Relaxed structures: FeTe2

In FeTe2, every Te atom was replaced by S or Se. Each began in the structure of FeTe2, and the atoms and the lattice relaxed within its symmetry.

FeTe2 (Pnnm), relaxed in PBEsol (VASP):
{"group": "Pnnm", "cell": {"a": 5.175, "b": 6.162, "c": 3.834}, "sites": [["Fe", "2a", 0, 0, 0], ["Te", "4g", 0.2281, 0.3604, 0]]}

FeSe2 (Pnnm), held on the lattice of FeTe2, spin-polarized, relaxed in PBEsol (VASP):
{"group": "Pnnm", "cell": {"a": 5.175, "b": 6.162, "c": 3.834}, "sites": [["Fe", "2a", 0, 0, 0], ["Se", "4g", 0.2165, 0.3638, 0]]}
